Relaxed structures: Zr2Ti3N5

The amount of O in Zr2Ti3N5 was varied, by putting it in place of one N atom (next to 6 Ti) in cells of 30 and 10 atoms. In each cell the atoms and the lattice relaxed.

Zr2Ti3N5 (R-3m), relaxed in r2SCAN+rVV10:
{"group": "R-3m", "cell": {"a": 3.092, "c": 37.882}, "sites": [["N", "3b", 0, 0, 0.5], ["N", "6c", 0, 0, 0.0941], ["N", "6c", 0, 0, 0.3019], ["Ti", "3a", 0, 0, 0], ["Ti", "6c", 0, 0, 0.3964], ["Zr", "6c", 0, 0, 0.2028]]}

O substituting for N (next to 6 Ti) in Zr2Ti3N5 (R-3m), 6.67% O, relaxed in r2SCAN:
30
Lattice="4.653 -2.6864 -0.0025 0.0014 5.3753 0.0012 -1.556 0.8983 12.6705" pbc="T T T"
O 3.102 -1.791 1.192
N 1.551 0.897 1.194
N 0 3.584 1.195
Ti 1.452 -0.838 2.431
Ti 3.103 1.681 2.433
Ti 0.097 1.848 2.434
N -0.007 0.004 3.566
N 3.1 -0.008 3.566
N 1.558 2.694 3.567
Zr 3.104 -1.792 4.922
Zr 1.549 0.899 4.991
Zr -0.002 3.584 4.992
N 1.56 -0.901 6.334
N -0.012 1.788 6.349
N 3.1 1.806 6.348
Zr 0.001 0 7.71
Zr 3.095 -0.001 7.71
Zr 1.55 2.696 7.712
N 3.092 -1.785 9.088
N 1.548 0.89 9.084
N 0.005 3.59 9.085
Ti -0.002 1.794 10.228
Ti 3.1 1.794 10.226
Ti 1.54 -0.889 10.337
N 0.006 -0.004 11.487
N 3.086 -0.003 11.483
N 1.547 2.704 11.485
Ti -1.453 0.839 12.63
Ti 1.545 1.018 12.628
Ti -0.108 3.528 12.63

O substituting for N (next to 6 Ti) in Zr2Ti3N5 (R-3m), 6.67% O, relaxed in PBE:
30
Lattice="4.6683 -2.6953 -0.0023 0.0014 5.393 0.0011 -1.5608 0.9011 12.7028" pbc="T T T"
O 3.112 -1.797 1.197
N 1.556 0.9 1.198
N 0 3.596 1.199
Ti 1.456 -0.84 2.44
Ti 3.113 1.684 2.443
Ti 0.099 1.855 2.444
N -0.008 0.005 3.581
N 3.111 -0.009 3.581
N 1.564 2.703 3.582
Zr 3.114 -1.798 4.939
Zr 1.555 0.901 5.006
Zr -0.002 3.596 5.007
N 1.564 -0.903 6.351
N -0.012 1.794 6.364
N 3.111 1.811 6.363
Zr 0.001 0 7.728
Zr 3.106 -0.002 7.728
Zr 1.556 2.704 7.729
N 3.103 -1.791 9.108
N 1.553 0.893 9.103
N 0.004 3.601 9.104
Ti -0.002 1.799 10.252
Ti 3.111 1.8 10.251
Ti 1.546 -0.893 10.359
N 0.008 -0.005 11.514
N 3.095 -0.004 11.511
N 1.553 2.715 11.512
Ti -1.456 0.841 12.661
Ti 1.551 1.023 12.658
Ti -0.109 3.539 12.659

O substituting for N (next to 6 Ti) in Zr2Ti3N5 (R-3m), 6.67% O, relaxed in r2SCAN+rVV10:
30
Lattice="4.6436 -2.681 -0.0023 0.0013 5.3642 0.0012 -1.5526 0.8964 12.6462" pbc="T T T"
O 3.096 -1.787 1.189
N 1.548 0.895 1.192
N 0 3.576 1.193
Ti 1.452 -0.838 2.425
Ti 3.097 1.68 2.427
Ti 0.094 1.842 2.428
N -0.008 0.005 3.557
N 3.094 -0.009 3.557
N 1.556 2.689 3.558
Zr 3.098 -1.789 4.914
Zr 1.546 0.897 4.979
Zr -0.002 3.577 4.98
N 1.556 -0.899 6.323
N -0.012 1.784 6.336
N 3.094 1.802 6.335
Zr 0.001 0 7.696
Zr 3.089 -0.001 7.696
Zr 1.547 2.689 7.697
N 3.085 -1.781 9.073
N 1.545 0.887 9.069
N 0.005 3.583 9.07
Ti -0.002 1.79 10.212
Ti 3.094 1.79 10.211
Ti 1.538 -0.888 10.314
N 0.007 -0.004 11.465
N 3.08 -0.003 11.462
N 1.544 2.698 11.463
Ti -1.453 0.839 12.607
Ti 1.543 1.012 12.606
Ti -0.104 3.522 12.607

O substituting for N (next to 6 Ti) in Zr2Ti3N5 (R-3m), 20% O, relaxed in r2SCAN:
10
Lattice="-1.5558 2.6948 0 3.1116 0 0 -1.5558 -0.8983 -12.6575" pbc="T T T"
O 0 0 -11.468
Ti -1.556 0.898 -10.137
N 0 1.797 -9.107
Zr 0 0 -7.703
N 1.556 0.898 -6.3
Zr 0 1.797 -4.951
N 0 0 -3.598
Ti 1.556 0.898 -2.377
N 0 1.797 -1.185
Ti 0 0 -0.132

O substituting for N (next to 6 Ti) in Zr2Ti3N5 (R-3m), 20% O, relaxed in PBE:
10
Lattice="-1.5607 2.7033 0 3.1215 0 0 -1.5607 -0.9011 -12.7069" pbc="T T T"
O 0 0 -11.513
Ti -1.561 0.901 -10.169
N 0 1.802 -9.13
Zr 0 0 -7.725
N 1.561 0.901 -6.327
Zr 0 1.802 -4.972
N 0 0 -3.615
Ti 1.561 0.901 -2.396
N 0 1.802 -1.195
Ti 0 0 -0.139

O substituting for N (next to 6 Ti) in Zr2Ti3N5 (R-3m), 20% O, relaxed in r2SCAN+rVV10:
10
Lattice="-1.5526 2.6891 0 3.1051 0 0 -1.5526 -0.8964 -12.6291" pbc="T T T"
O 0 0 -11.443
Ti -1.553 0.896 -10.121
N 0 1.793 -9.089
Zr 0 0 -7.687
N 1.553 0.896 -6.289
Zr 0 1.793 -4.94
N 0 0 -3.586
Ti 1.553 0.896 -2.371
N 0 1.793 -1.18
Ti 0 0 -0.125
